Relaxed structures: InGaAl2P4

Biaxial strain was applied to InGaAl2P4 in the (001) plane. Positive strain is tensile. Indices refer to the conventional cell of the ordered crystal (Cm). The atoms and the rest of the lattice relaxed, so that the only stress is the imposed one.

InGaAl2P4 (Cm), -1.5% biaxial strain in the (001) plane, relaxed in PBEsol (VASP):
{"group": "Cm", "cell": {"a": 12.852, "b": 3.874, "c": 6.879, "beta": 99.23}, "sites": [["Al", "2a", 0.2502, 0, 0.7493], ["Al", "2a", 0.4985, 0.5, 0.9955], ["Ga", "2a", 0.0028, 0.5, 0.5051], ["In", "2a", 0.2498, 0.5, 0.248], ["P", "2a", 0.0515, 0.5, 0.1855], ["P", "2a", 0.0645, 0, 0.6885], ["P", "2a", 0.3136, 0.5, 0.9222], ["P", "2a", 0.3191, 0, 0.4559]]}

InGaAl2P4 (Cm), -3% biaxial strain in the (001) plane, relaxed in PBEsol (VASP):
{"group": "Cm", "cell": {"a": 12.656, "b": 3.815, "c": 6.954, "beta": 98.49}, "sites": [["Al", "2a", 0.2505, 0, 0.7486], ["Al", "2a", 0.4993, 0.5, 0.9954], ["Ga", "2a", 0.0032, 0.5, 0.5047], ["In", "2a", 0.2505, 0.5, 0.2468], ["P", "2a", 0.0509, 0.5, 0.1866], ["P", "2a", 0.0639, 0, 0.6887], ["P", "2a", 0.3133, 0.5, 0.9229], ["P", "2a", 0.3184, 0, 0.4562]]}

InGaAl2P4 (Cm), -4.5% biaxial strain in the (001) plane, relaxed in PBEsol (VASP):
{"group": "Cm", "cell": {"a": 12.461, "b": 3.756, "c": 7.033, "beta": 97.81}, "sites": [["Al", "2a", 0.0001, 0, 0.9952], ["Al", "2a", 0.2508, 0, 0.748], ["Ga", "2a", 0.0037, 0.5, 0.5042], ["In", "2a", 0.2512, 0.5, 0.2456], ["P", "2a", 0.0501, 0.5, 0.1877], ["P", "2a", 0.0633, 0, 0.689], ["P", "2a", 0.3131, 0.5, 0.9236], ["P", "2a", 0.3177, 0, 0.4567]]}

InGaAl2P4 (Cm), -4.5% biaxial strain in the (001) plane, other dimensions held, relaxed in PBEsol (VASP):
{"group": "Cm", "cell": {"a": 12.46, "b": 3.756, "c": 6.799, "beta": 99.57}, "sites": [["Al", "2a", 0.2504, 0, 0.7473], ["Al", "2a", 0.4999, 0.5, 0.996], ["Ga", "2a", 0.0035, 0.5, 0.5059], ["In", "2a", 0.2501, 0.5, 0.244], ["P", "2a", 0.0501, 0.5, 0.1886], ["P", "2a", 0.0638, 0, 0.6905], ["P", "2a", 0.3136, 0.5, 0.9218], ["P", "2a", 0.3185, 0, 0.456]]}
